Relaxed structures: In2Au4BiSb

A uniaxial stress strained In2Au4BiSb along [010]. Positive strain is tensile. Indices refer to the conventional cell of the ordered crystal (Amm2). The atoms and the rest of the lattice relaxed, so that the only stress is the imposed one.

In2Au4BiSb (Amm2), relaxed in r2SCAN (VASP):
{"group": "Amm2", "cell": {"a": 16.792, "b": 3.966, "c": 10.776}, "sites": [["Au", "2a", 0, 0, 0.0019], ["Au", "2b", 0.5, 0, 0.0022], ["Au", "4c", 0.1236, 0, 0.1988], ["Au", "4c", 0.2413, 0, 0.0022], ["Au", "4c", 0.3732, 0, 0.1861], ["Bi", "4c", 0.3714, 0, 0.4532], ["In", "2a", 0, 0, 0.7381], ["In", "2b", 0.5, 0, 0.7373], ["In", "4c", 0.249, 0, 0.738], ["Sb", "4c", 0.1212, 0, 0.455]]}

In2Au4BiSb (Amm2), relaxed in PBEsol (VASP):
{"group": "Amm2", "cell": {"a": 16.824, "b": 3.886, "c": 10.639}, "sites": [["Au", "2a", 0, 0, 0.0061], ["Au", "2b", 0.5, 0, 0.0046], ["Au", "4c", 0.1231, 0, 0.1957], ["Au", "4c", 0.2419, 0, 0.0051], ["Au", "4c", 0.3727, 0, 0.1829], ["Bi", "4c", 0.3717, 0, 0.4517], ["In", "2a", 0, 0, 0.7405], ["In", "2b", 0.5, 0, 0.7366], ["In", "4c", 0.2486, 0, 0.7384], ["Sb", "4c", 0.1217, 0, 0.4553]]}

In2Au4BiSb (Amm2), -1.6% uniaxial strain along [010], relaxed in r2SCAN (VASP):
{"group": "Amm2", "cell": {"a": 16.959, "b": 3.902, "c": 10.797}, "sites": [["Au", "2a", 0, 0, 0.0024], ["Au", "2b", 0.5, 0, 0.0032], ["Au", "4c", 0.1235, 0, 0.1981], ["Au", "4c", 0.2414, 0, 0.0027], ["Au", "4c", 0.3731, 0, 0.186], ["Bi", "4c", 0.3714, 0, 0.453], ["In", "2a", 0, 0, 0.7384], ["In", "2b", 0.5, 0, 0.7375], ["In", "4c", 0.2488, 0, 0.7381], ["Sb", "4c", 0.1214, 0, 0.4544]]}

In2Au4BiSb (Amm2), -1.6% uniaxial strain along [010], relaxed in PBEsol (VASP):
{"group": "Amm2", "cell": {"a": 17.0, "b": 3.824, "c": 10.666}, "sites": [["Au", "2a", 0, 0, 0.0066], ["Au", "2b", 0.5, 0, 0.0056], ["Au", "4c", 0.1231, 0, 0.195], ["Au", "4c", 0.2419, 0, 0.0058], ["Au", "4c", 0.3728, 0, 0.1826], ["Bi", "4c", 0.3716, 0, 0.4511], ["In", "2a", 0, 0, 0.7409], ["In", "2b", 0.5, 0, 0.7372], ["In", "4c", 0.2484, 0, 0.7388], ["Sb", "4c", 0.1216, 0, 0.4546]]}

In2Au4BiSb (Amm2), -0.8% uniaxial strain along [010], relaxed in r2SCAN (VASP):
{"group": "Amm2", "cell": {"a": 16.879, "b": 3.933, "c": 10.787}, "sites": [["Au", "2a", 0, 0, 0.0021], ["Au", "2b", 0.5, 0, 0.0027], ["Au", "4c", 0.1236, 0, 0.1984], ["Au", "4c", 0.2414, 0, 0.0024], ["Au", "4c", 0.3732, 0, 0.1861], ["Bi", "4c", 0.3714, 0, 0.4531], ["In", "2a", 0, 0, 0.7383], ["In", "2b", 0.5, 0, 0.7374], ["In", "4c", 0.2489, 0, 0.7381], ["Sb", "4c", 0.1213, 0, 0.4547]]}

In2Au4BiSb (Amm2), -0.8% uniaxial strain along [010], relaxed in PBEsol (VASP):
{"group": "Amm2", "cell": {"a": 16.906, "b": 3.855, "c": 10.656}, "sites": [["Au", "2a", 0, 0, 0.0063], ["Au", "2b", 0.5, 0, 0.0052], ["Au", "4c", 0.1231, 0, 0.1953], ["Au", "4c", 0.242, 0, 0.0054], ["Au", "4c", 0.3727, 0, 0.1828], ["Bi", "4c", 0.3717, 0, 0.4514], ["In", "2a", 0, 0, 0.7407], ["In", "2b", 0.5, 0, 0.7369], ["In", "4c", 0.2485, 0, 0.7386], ["Sb", "4c", 0.1217, 0, 0.4549]]}

In2Au4BiSb (Amm2), +0.8% uniaxial strain along [010], relaxed in r2SCAN (VASP):
{"group": "Amm2", "cell": {"a": 16.687, "b": 3.997, "c": 10.774}, "sites": [["Au", "2a", 0, 0, 0.0019], ["Au", "2b", 0.5, 0, 0.0016], ["Au", "4c", 0.1237, 0, 0.1993], ["Au", "4c", 0.2412, 0, 0.002], ["Au", "4c", 0.3732, 0, 0.186], ["Bi", "4c", 0.3713, 0, 0.4531], ["In", "2a", 0, 0, 0.7381], ["In", "2b", 0.5, 0, 0.7372], ["In", "4c", 0.2493, 0, 0.738], ["Sb", "4c", 0.1212, 0, 0.4552]]}

In2Au4BiSb (Amm2), +0.8% uniaxial strain along [010], relaxed in PBEsol (VASP):
{"group": "Amm2", "cell": {"a": 16.741, "b": 3.917, "c": 10.626}, "sites": [["Au", "2a", 0, 0, 0.0059], ["Au", "2b", 0.5, 0, 0.0041], ["Au", "4c", 0.1231, 0, 0.1961], ["Au", "4c", 0.2418, 0, 0.0048], ["Au", "4c", 0.3727, 0, 0.183], ["Bi", "4c", 0.3716, 0, 0.4518], ["In", "2a", 0, 0, 0.7403], ["In", "2b", 0.5, 0, 0.7364], ["In", "4c", 0.2486, 0, 0.7383], ["Sb", "4c", 0.1215, 0, 0.4556]]}

In2Au4BiSb (Amm2), +1.6% uniaxial strain along [010], relaxed in r2SCAN (VASP):
{"group": "Amm2", "cell": {"a": 16.543, "b": 4.028, "c": 10.793}, "sites": [["Au", "2a", 0, 0, 0.0017], ["Au", "2b", 0.5, 0, 0.001], ["Au", "4c", 0.1238, 0, 0.1999], ["Au", "4c", 0.2411, 0, 0.0017], ["Au", "4c", 0.3733, 0, 0.1861], ["Bi", "4c", 0.3713, 0, 0.4528], ["In", "2a", 0, 0, 0.7382], ["In", "2b", 0.5, 0, 0.7373], ["In", "4c", 0.2495, 0, 0.7382], ["Sb", "4c", 0.1211, 0, 0.4551]]}

In2Au4BiSb (Amm2), +1.6% uniaxial strain along [010], relaxed in PBEsol (VASP):
{"group": "Amm2", "cell": {"a": 16.648, "b": 3.948, "c": 10.619}, "sites": [["Au", "2a", 0, 0, 0.0058], ["Au", "2b", 0.5, 0, 0.0036], ["Au", "4c", 0.1231, 0, 0.1966], ["Au", "4c", 0.2417, 0, 0.0046], ["Au", "4c", 0.3727, 0, 0.183], ["Bi", "4c", 0.3715, 0, 0.4519], ["In", "2a", 0, 0, 0.7402], ["In", "2b", 0.5, 0, 0.7363], ["In", "4c", 0.2487, 0, 0.7382], ["Sb", "4c", 0.1214, 0, 0.4558]]}

In2Au4BiSb (Amm2), +1.6% uniaxial strain along [010], other dimensions held, relaxed in r2SCAN (VASP):
{"group": "Amm2", "cell": {"a": 16.798, "b": 4.028, "c": 10.776}, "sites": [["Au", "2a", 0, 0, 0.0015], ["Au", "2b", 0.5, 0, 0.0016], ["Au", "4c", 0.1237, 0, 0.1994], ["Au", "4c", 0.241, 0, 0.0018], ["Au", "4c", 0.3732, 0, 0.1859], ["Bi", "4c", 0.3712, 0, 0.4537], ["In", "2a", 0, 0, 0.7375], ["In", "2b", 0.5, 0, 0.737], ["In", "4c", 0.2493, 0, 0.7377], ["Sb", "4c", 0.1211, 0, 0.4556]]}

In2Au4BiSb (Amm2), +1.6% uniaxial strain along [010], other dimensions held, relaxed in PBEsol (VASP):
{"group": "Amm2", "cell": {"a": 16.823, "b": 3.948, "c": 10.639}, "sites": [["Au", "2a", 0, 0, 0.0057], ["Au", "2b", 0.5, 0, 0.0042], ["Au", "4c", 0.1231, 0, 0.1962], ["Au", "4c", 0.2416, 0, 0.0047], ["Au", "4c", 0.3726, 0, 0.1828], ["Bi", "4c", 0.3715, 0, 0.4524], ["In", "2a", 0, 0, 0.7398], ["In", "2b", 0.5, 0, 0.7362], ["In", "4c", 0.2485, 0, 0.738], ["Sb", "4c", 0.1214, 0, 0.4559]]}
